Relaxed structures: WMo2

Films of WMo2 with (100) faces were cut to different thicknesses. Each has the bulk's composition, and bare surfaces. The in-plane lattice was held at the bulk's, and all atoms relaxed.

The (100) surface of WMo2 (Fmmm), 4.7 Å film, relaxed in r2SCAN (VASP):
9
Lattice="4.479 0 0 -2.2395 6.6949 0 0 0 16.1386" pbc="T T F"
W 0 0 6.648
Mo 2.24 2.019 6.582
Mo 0 4.676 6.582
W 2.24 0 8.069
Mo 0 2.272 8.069
Mo 2.24 4.423 8.069
W 0 0 9.49
Mo 2.24 2.019 9.556
Mo 0 4.676 9.556

The (100) surface of WMo2 (Fmmm), 4.7 Å film, relaxed in PBEsol (VASP):
9
Lattice="4.4476 0 0 -2.2238 6.6518 0 0 0 16.1386" pbc="T T F"
Mo 2.224 2.044 6.603
Mo 0 4.607 6.603
W 0 0 6.65
W 2.224 0 8.069
Mo 0 2.278 8.069
Mo 2.224 4.374 8.069
W 0 0 9.488
Mo 2.224 2.044 9.536
Mo 0 4.607 9.536

The (100) surface of WMo2 (Fmmm), 6.3 Å film, relaxed in r2SCAN (VASP):
12
Lattice="4.479 0 0 -2.2395 6.6949 0 0 0 17.7079" pbc="T T F"
Mo 2.24 2.102 6.63
Mo 0 4.593 6.63
W 0 0 6.657
W 2.24 0 8.032
Mo 0 2.257 7.981
Mo 2.24 4.438 7.981
W 0 0 9.676
Mo 2.24 2.257 9.727
Mo 0 4.438 9.727
W 2.24 0 11.051
Mo 0 2.102 11.078
Mo 2.24 4.593 11.078

The (100) surface of WMo2 (Fmmm), 7.8 Å film, relaxed in r2SCAN (VASP):
15
Lattice="4.479 0 0 -2.2395 6.6949 0 0 0 19.2772" pbc="T T F"
W 0 0 6.624
Mo 2.24 1.962 6.569
Mo 0 4.733 6.569
Mo 0 2.245 8.017
Mo 2.24 4.45 8.017
W 2.24 0 8.101
W 0 0 9.639
Mo 2.24 2.258 9.639
Mo 0 4.436 9.639
W 2.24 0 11.176
Mo 0 2.245 11.26
Mo 2.24 4.45 11.26
W 0 0 12.653
Mo 2.24 1.962 12.708
Mo 0 4.733 12.708
